Relaxed structures: AuGaH4

In AuGaH4, every Ga atom was replaced by Al, Sc or In. Each began in the structure of AuGaH4, and the atoms and the lattice relaxed within its symmetry.

AuGaH4 (Cmmm), unstable to distortion according to a learned potential, relaxed in PBE+D3(BJ) (VASP):
{"group": "Cmmm", "cell": {"a": 5.488, "b": 6.915, "c": 3.434}, "sites": [["Au", "2a", 0, 0, 0], ["Ga", "2c", 0, 0.5, 0.5], ["H", "4g", 0.1981, 0.5, 0], ["H", "4j", 0, 0.2739, 0.5]]}

AuScH4 (Cmmm), held on the lattice of AuGaH4, relaxed in PBE+D3(BJ) (VASP):
{"group": "Cmmm", "cell": {"a": 5.487, "b": 6.915, "c": 3.435}, "sites": [["Au", "2a", 0, 0, 0], ["H", "4g", 0.1843, 0.5, 0], ["H", "4j", 0, 0.1789, 0.5], ["Sc", "2c", 0, 0.5, 0.5]]}
